Relaxed structures: LiPd2Sn

In LiPd2Sn, every Sn atom was replaced by Ge or Pb. Each began in the structure of LiPd2Sn, and the atoms and the lattice relaxed within its symmetry.

LiPd2Sn (Fm-3m), relaxed in r2SCAN+rVV10 (VASP):
{"group": "Fm-3m", "cell": {"a": 6.27}, "sites": [["Li", "4b", 0, 0, 0.5], ["Pd", "8c", 0.25, 0.25, 0.25], ["Sn", "4a", 0, 0, 0]]}

LiPd2Sn (Fm-3m), relaxed in optB88-vdW (CP2K):
{"group": "Fm-3m", "cell": {"a": 6.413}, "sites": [["Li", "4b", 0, 0, 0.5], ["Pd", "8c", 0.25, 0.25, 0.25], ["Sn", "4a", 0, 0, 0]]}

LiPd2Ge (Fm-3m), relaxed in r2SCAN+rVV10 (VASP):
{"group": "Fm-3m", "cell": {"a": 6.013}, "sites": [["Ge", "4a", 0, 0, 0], ["Li", "4b", 0, 0, 0.5], ["Pd", "8c", 0.25, 0.25, 0.25]]}

LiPd2Ge (Fm-3m), relaxed in optB88-vdW (CP2K):
{"group": "Fm-3m", "cell": {"a": 6.125}, "sites": [["Ge", "4a", 0, 0, 0], ["Li", "4b", 0, 0, 0.5], ["Pd", "8c", 0.25, 0.25, 0.25]]}

LiPd2Pb (Fm-3m), unstable to distortion according to a learned potential, relaxed in PBEsol (Quantum ESPRESSO):
{"group": "Fm-3m", "cell": {"a": 6.381}, "sites": [["Li", "4b", 0, 0, 0.5], ["Pb", "4a", 0, 0, 0], ["Pd", "8c", 0.25, 0.25, 0.25]]}

LiPd2Pb (Fm-3m), unstable to distortion according to a learned potential, relaxed in optB88-vdW (CP2K):
{"group": "Fm-3m", "cell": {"a": 6.572}, "sites": [["Li", "4b", 0, 0, 0.5], ["Pb", "4a", 0, 0, 0], ["Pd", "8c", 0.25, 0.25, 0.25]]}

LiPd2Ge (Fm-3m), held on the lattice of LiPd2Sn, relaxed in PBEsol (Quantum ESPRESSO):
{"group": "Fm-3m", "cell": {"a": 6.252}, "sites": [["Ge", "4a", 0, 0, 0], ["Li", "4b", 0, 0, 0.5], ["Pd", "8c", 0.25, 0.25, 0.25]]}

LiPd2Ge (Fm-3m), held on the lattice of LiPd2Sn, relaxed in optB88-vdW (CP2K):
{"group": "Fm-3m", "cell": {"a": 6.414}, "sites": [["Ge", "4a", 0, 0, 0], ["Li", "4b", 0, 0, 0.5], ["Pd", "8c", 0.25, 0.25, 0.25]]}
